Relaxed structures: Ga3Al2N2P3

In Ga3Al2N2P3, one N atom in 6 (next to 2 Al and 2 Ga) was replaced by C, O or As. All runs used one cell of 30 atoms, in which the atoms and the lattice relaxed.

Ga3Al2N2P3 (Cm), relaxed in r2SCAN:
{"group": "Cm", "cell": {"a": 11.945, "b": 3.561, "c": 8.742, "beta": 120.37}, "sites": [["Al", "2a", 0.1035, 0.5, 0.4484], ["Al", "2a", 0.2712, 0.5, 0.1477], ["Ga", "2a", 0.0234, 0, 0.0149], ["Ga", "2a", 0.1861, 0, 0.7993], ["Ga", "2a", 0.4195, 0, 0.5961], ["N", "2a", 0.1061, 0.5, 0.6678], ["N", "2a", 0.1969, 0, 0.0336], ["P", "2a", 0.2951, 0.5, 0.4327], ["P", "2a", 0.4015, 0, 0.8483], ["P", "2a", 0.4967, 0.5, 0.2613]]}

Ga3Al2N2P3 (Cm), relaxed in PBEsol:
{"group": "Cm", "cell": {"a": 11.927, "b": 3.555, "c": 8.732, "beta": 120.44}, "sites": [["Al", "2a", 0.104, 0.5, 0.4497], ["Al", "2a", 0.2706, 0.5, 0.1463], ["Ga", "2a", 0.0238, 0, 0.0154], ["Ga", "2a", 0.1859, 0, 0.7992], ["Ga", "2a", 0.4197, 0, 0.5957], ["N", "2a", 0.1066, 0.5, 0.6695], ["N", "2a", 0.1969, 0, 0.0333], ["P", "2a", 0.2947, 0.5, 0.4316], ["P", "2a", 0.4011, 0, 0.8479], ["P", "2a", 0.4966, 0.5, 0.2615]]}

Ga3Al2N2P3 (Cm), relaxed in r2SCAN+SOC:
{"group": "Cm", "cell": {"a": 11.944, "b": 3.561, "c": 8.741, "beta": 120.37}, "sites": [["Al", "2a", 0.1035, 0.5, 0.4484], ["Al", "2a", 0.2712, 0.5, 0.1477], ["Ga", "2a", 0.0234, 0, 0.0149], ["Ga", "2a", 0.1861, 0, 0.7993], ["Ga", "2a", 0.4195, 0, 0.5961], ["N", "2a", 0.1061, 0.5, 0.6678], ["N", "2a", 0.1969, 0, 0.0336], ["P", "2a", 0.2951, 0.5, 0.4327], ["P", "2a", 0.4015, 0, 0.8483], ["P", "2a", 0.4967, 0.5, 0.2613]]}

C substituting for N (next to 2 Al and 2 Ga) in Ga3Al2N2P3 (Cm), 1 in 6, relaxed in r2SCAN:
30
Lattice="6.0084 -5.2442 0.0218 6.0084 5.2442 0.0218 -4.3423 0 7.6543" pbc="T T T"
P 6.574 -3.51 1.19
P 6.543 0 1.228
P 6.574 3.51 1.19
Ga 8.949 0 1.545
Ga 2.917 -1.756 1.56
Ga 2.917 1.756 1.56
N 3.301 -3.474 2.593
N 3.286 0 2.576
N 3.301 3.474 2.593
Ga 5.216 -3.498 3.069
Ga 5.196 0 3.1
Ga 5.216 3.498 3.069
Al 2.348 -3.5 4.222
Al 2.359 0 4.232
Al 2.348 3.5 4.222
P 5.999 -1.76 4.369
P 0.007 0 4.353
P 5.999 1.76 4.369
P 2.827 -1.763 5.694
P -3.145 0 5.672
P 2.827 1.763 5.694
Al -0.948 0 6.535
Al 5.045 -1.765 6.556
Al 5.045 1.765 6.556
N -0.547 -1.722 7.42
C 5.452 0 7.429
N -0.547 1.722 7.42
Ga 7.413 0 7.545
Ga 1.437 -1.745 7.563
Ga 1.437 1.745 7.563

C substituting for N (next to 2 Al and 2 Ga) in Ga3Al2N2P3 (Cm), 1 in 6, relaxed in PBEsol:
30
Lattice="6 -5.225 0.0224 6 5.225 0.0224 -4.3355 0 7.648" pbc="T T T"
P 6.57 -3.501 1.191
P 6.542 0 1.235
P 6.57 3.501 1.191
Ga 8.94 0 1.548
Ga 2.915 -1.749 1.56
Ga 2.915 1.749 1.56
N 3.298 -3.463 2.58
N 3.283 0 2.563
N 3.298 3.463 2.58
Ga 5.207 -3.487 3.067
Ga 5.185 0 3.1
Ga 5.207 3.487 3.067
Al 2.34 -3.488 4.209
Al 2.356 0 4.22
Al 2.34 3.488 4.209
P 5.987 -1.755 4.375
P 0.007 0 4.357
P 5.987 1.755 4.375
P 2.826 -1.758 5.69
P -3.137 0 5.665
P 2.826 1.758 5.69
Al -0.944 0 6.537
Al 5.038 -1.761 6.561
Al 5.038 1.761 6.561
N -0.546 -1.715 7.419
C 5.444 0 7.427
N -0.546 1.715 7.419
Ga 7.401 0 7.532
Ga 1.434 -1.738 7.556
Ga 1.434 1.738 7.556

C substituting for N (next to 2 Al and 2 Ga) in Ga3Al2N2P3 (Cm), 1 in 6, relaxed in r2SCAN+SOC:
30
Lattice="6.0083 -5.2439 0.0217 6.0083 5.2439 0.0217 -4.3423 0 7.6541" pbc="T T T"
P 6.574 -3.509 1.19
P 6.542 0 1.228
P 6.574 3.509 1.19
Ga 8.949 0 1.545
Ga 2.917 -1.756 1.56
Ga 2.917 1.756 1.56
N 3.301 -3.473 2.593
N 3.286 0 2.576
N 3.301 3.473 2.593
Ga 5.216 -3.498 3.069
Ga 5.196 0 3.099
Ga 5.216 3.498 3.069
Al 2.348 -3.5 4.222
Al 2.359 0 4.231
Al 2.348 3.5 4.222
P 5.999 -1.76 4.369
P 0.007 0 4.353
P 5.999 1.76 4.369
P 2.827 -1.763 5.694
P -3.145 0 5.672
P 2.827 1.763 5.694
Al -0.948 0 6.535
Al 5.045 -1.764 6.556
Al 5.045 1.764 6.556
N -0.548 -1.722 7.419
C 5.452 0 7.429
N -0.548 1.722 7.419
Ga 7.413 0 7.546
Ga 1.437 -1.745 7.563
Ga 1.437 1.745 7.563

O substituting for N (next to 2 Al and 2 Ga) in Ga3Al2N2P3 (Cm), 1 in 6, relaxed in r2SCAN:
30
Lattice="5.9882 -5.3801 -0.0612 5.9882 5.3801 -0.0612 -4.4332 0 7.5466" pbc="T T T"
P 6.485 -3.594 1.065
P 6.48 0 1.077
P 6.485 3.594 1.065
Ga 2.865 -1.781 1.488
Ga 8.795 0 1.492
Ga 2.865 1.781 1.488
N 3.246 -3.602 2.446
N 3.246 3.602 2.446
N 3.244 0 2.457
Ga 5.16 -3.6 2.98
Ga 5.152 0 2.989
Ga 5.16 3.6 2.98
Al 2.301 -3.571 4.1
Al 2.309 0 4.107
Al 2.301 3.571 4.1
P 5.924 -1.796 4.203
P 5.924 1.796 4.203
P -0.046 0 4.268
P 2.763 -1.789 5.515
P -3.19 0 5.514
P 2.763 1.789 5.515
Al 4.95 -1.871 6.347
Al 4.95 1.871 6.347
Al -1.023 0 6.416
O 5.27 0 7.205
N -0.656 -1.772 7.266
Ga 7.421 0 7.254
N -0.656 1.772 7.266
Ga 1.342 -1.794 7.372
Ga 1.342 1.794 7.372

O substituting for N (next to 2 Al and 2 Ga) in Ga3Al2N2P3 (Cm), 1 in 6, relaxed in PBEsol:
30
Lattice="5.9778 -5.3727 -0.0689 5.9778 5.3727 -0.0689 -4.4353 0 7.5303" pbc="T T T"
P 6.475 -3.589 1.057
P 6.469 0 1.072
P 6.475 3.589 1.057
Ga 2.858 -1.779 1.479
Ga 8.775 0 1.477
Ga 2.858 1.779 1.479
N 3.239 -3.595 2.419
N 3.235 0 2.432
N 3.239 3.595 2.419
Ga 5.143 -3.594 2.97
Ga 5.134 0 2.98
Ga 5.143 3.594 2.97
Al 2.289 -3.563 4.072
Al 2.296 0 4.082
Al 2.289 3.563 4.072
P 5.907 -1.794 4.193
P 5.907 1.794 4.193
P -0.054 0 4.265
P 2.754 -1.786 5.493
P -3.187 0 5.492
P 2.754 1.786 5.493
Al 4.937 -1.863 6.339
Al 4.937 1.863 6.339
Al -1.029 0 6.413
N -0.664 -1.768 7.249
O 5.255 0 7.178
Ga 7.394 0 7.211
N -0.664 1.768 7.249
Ga 1.329 -1.791 7.344
Ga 1.329 1.791 7.344

O substituting for N (next to 2 Al and 2 Ga) in Ga3Al2N2P3 (Cm), 1 in 6, relaxed in r2SCAN+SOC:
30
Lattice="5.988 -5.38 -0.0605 5.988 5.38 -0.0605 -4.4322 0 7.5465" pbc="T T T"
P 6.485 -3.594 1.065
P 6.48 0 1.078
P 6.485 3.594 1.065
Ga 2.865 -1.781 1.488
Ga 8.796 0 1.493
Ga 2.865 1.781 1.488
N 3.246 -3.601 2.446
N 3.246 3.601 2.446
N 3.244 0 2.457
Ga 5.16 -3.6 2.981
Ga 5.152 0 2.99
Ga 5.16 3.6 2.981
Al 2.302 -3.57 4.101
Al 2.309 0 4.108
Al 2.302 3.57 4.101
P 5.924 -1.796 4.204
P 5.924 1.796 4.204
P -0.046 0 4.268
P 2.764 -1.789 5.516
P -3.19 0 5.515
P 2.764 1.789 5.516
Al 4.951 -1.871 6.347
Al 4.951 1.871 6.347
Al -1.022 0 6.416
O 5.271 0 7.205
N -0.654 -1.772 7.266
Ga 7.422 0 7.256
N -0.654 1.772 7.266
Ga 1.343 -1.794 7.373
Ga 1.343 1.794 7.373

As substituting for N (next to 2 Al and 2 Ga) in Ga3Al2N2P3 (Cm), 1 in 6, relaxed in r2SCAN:
30
Lattice="6.0422 -5.4511 -0.0195 6.0422 5.4511 -0.0195 -4.4194 0 7.6858" pbc="T T T"
P 6.625 -3.619 1.139
P 6.625 3.619 1.139
P 6.511 0 1.226
Ga 2.918 -1.823 1.569
Ga 2.918 1.823 1.569
Ga 8.851 0 1.751
N 3.291 -3.594 2.628
N 3.264 0 2.566
N 3.291 3.594 2.628
Ga 5.235 -3.668 3.035
Ga 5.235 3.668 3.035
Ga 5.162 0 3.118
Al 2.354 0 4.235
Al 2.307 -3.606 4.252
P 5.969 -1.854 4.253
P -0.004 0 4.317
P 5.969 1.854 4.253
Al 2.307 3.606 4.252
P -3.121 0 5.579
P 2.736 -1.831 5.659
P 2.736 1.831 5.659
Al 4.955 -2.202 6.352
Al 4.955 2.202 6.352
Al -0.943 0 6.518
As 5.432 0 7.315
N -0.59 -1.703 7.431
N -0.59 1.703 7.431
Ga 1.428 -1.801 7.61
Ga -4.304 0 7.556
Ga 1.428 1.801 7.61

As substituting for N (next to 2 Al and 2 Ga) in Ga3Al2N2P3 (Cm), 1 in 6, relaxed in PBEsol:
30
Lattice="6.0322 -5.4421 -0.0225 6.0322 5.4421 -0.0225 -4.4159 0 7.6708" pbc="T T T"
P 6.614 -3.62 1.133
P 6.614 3.62 1.133
P 6.509 0 1.232
Ga 2.913 -1.82 1.568
Ga 2.913 1.82 1.568
Ga 8.845 0 1.741
N 3.255 0 2.547
N 3.286 -3.585 2.608
N 3.286 3.585 2.608
Ga 5.222 -3.665 3.026
Ga 5.222 3.665 3.026
Ga 5.144 0 3.114
Al 2.298 -3.598 4.232
P 5.953 -1.851 4.244
Al 2.349 0 4.218
P 5.953 1.851 4.244
Al 2.298 3.598 4.232
P -0.004 0 4.317
P 2.722 -1.827 5.649
P -3.102 0 5.553
P 2.722 1.827 5.649
Al 4.938 -2.215 6.338
Al 4.938 2.215 6.338
Al -0.936 0 6.516
As 5.411 0 7.277
N -0.59 -1.695 7.429
N -0.59 1.695 7.429
Ga -4.3 0 7.521
Ga 1.421 -1.798 7.601
Ga 1.421 1.798 7.601

As substituting for N (next to 2 Al and 2 Ga) in Ga3Al2N2P3 (Cm), 1 in 6, relaxed in r2SCAN+SOC:
30
Lattice="6.0421 -5.4511 -0.0196 6.0421 5.4511 -0.0196 -4.4193 0 7.6858" pbc="T T T"
P 6.624 -3.619 1.139
P 6.624 3.619 1.139
P 6.511 0 1.225
Ga 2.918 -1.823 1.569
Ga 2.918 1.823 1.569
Ga 8.851 0 1.751
N 3.291 -3.594 2.628
N 3.264 0 2.566
N 3.291 3.594 2.628
Ga 5.235 -3.668 3.035
Ga 5.235 3.668 3.035
Ga 5.162 0 3.118
Al 2.354 0 4.235
Al 2.307 -3.606 4.252
P 5.969 -1.854 4.252
P -0.004 0 4.317
P 5.969 1.854 4.252
Al 2.307 3.606 4.252
P -3.121 0 5.58
P 2.736 -1.831 5.659
P 2.736 1.831 5.659
Al 4.955 -2.202 6.352
Al 4.955 2.202 6.352
Al -0.943 0 6.518
As 5.432 0 7.316
N -0.59 -1.703 7.431
N -0.59 1.703 7.431
Ga 1.428 -1.801 7.61
Ga -4.304 0 7.556
Ga 1.428 1.801 7.61
